Trigonal Al3B2Sb3As2 from first principles

Al3B2Sb3As2 was modelled from Al3B2P3As2 (R3m; itself made from AlP by substitution) by replacing P by Sb.

VASP relaxed the cell in r2SCAN, with PBE PAW potentials (B, Al, As, Sb), a 520 eV cutoff, Gaussian smearing of 0.1 eV. A copy was also relaxed with PBEsol (VASP) and the machine-learned potential PET-MAD-S 1.6.

Computing times, on virtual CPUs of a shared Intel Xeon server
Method | k-points | One run
r2SCAN (VASP) | 7×7×7 | 4.1 min on 2 CPUs
PBEsol (VASP) | 7×7×7 | 3 min on 1 CPU
mTASK (VASP) | 7×7×7 | 5.9 min on 1 CPU
M05 (VASP) | 4×4×4 | 20 min on 8 CPUs
HSE06 (VASP) | 8×8×8 | 64 min on 16 CPUs
PET-MAD-S 1.6 | n/a | under 1 s on 1 CPU
One run is the wall time to compute the 10-atom cell from scratch, at fixed geometry with those k-points, plus any analysis of its bands, orbitals and charges, which differs between methods. HSE06 (VASP) takes its exact exchange from every second k-point along each axis.

A review of the runs doubts the band gap from M05 (VASP), as the k-mesh, or the interpolation on it, may be too coarse. A review of the runs doubts the band gap from M05 (VASP), as the run may have ended in a false, metastable or unconverged electronic or spin state.

data_Al3B2Sb3As2
_symmetry_space_group_name_H-M 'R3m'
_symmetry_Int_Tables_number 160
_cell_length_a 3.977
_cell_length_b 3.977
_cell_length_c 49.641
_cell_angle_alpha 90
_cell_angle_beta 90
_cell_angle_gamma 120
loop_
_atom_site_label
_atom_site_fract_x
_atom_site_fract_y
_atom_site_fract_z
B1 0 0 0.402
B2 0 0 0.7955
Al1 0 0 0.0092
Al2 0 0 0.1906
Al3 0 0 0.5997
Sb1 0 0 0.7498
Sb2 0 0 0.5467
Sb3 0 0 0.9558
As1 0 0 0.3596
As2 0 0 0.1412

Property | r2SCAN | PBEsol | PET-MAD-S 1.6
Formation energy (eV/atom) | 0.078 | 0.189 | 0.056
Volume per atom (Å³) | 22.66 | 22.38 | 22.52
Bulk modulus (GPa) | n/a | n/a | 69

It has no band gap in r2SCAN. It has none in HSE06 either. M05 typically makes a semiconductor's gap 0.8 eV too wide. The hybrid M05 in the program VASP disagrees on the band gap, giving 0.79 eV. mBJ in the program VASP has no result, as it failed a test of convergence.

At 0 K, PET-MAD-S 1.6 finds no imaginary vibration in a supercell of 40 atoms. In r2SCAN it is unstable against its elements.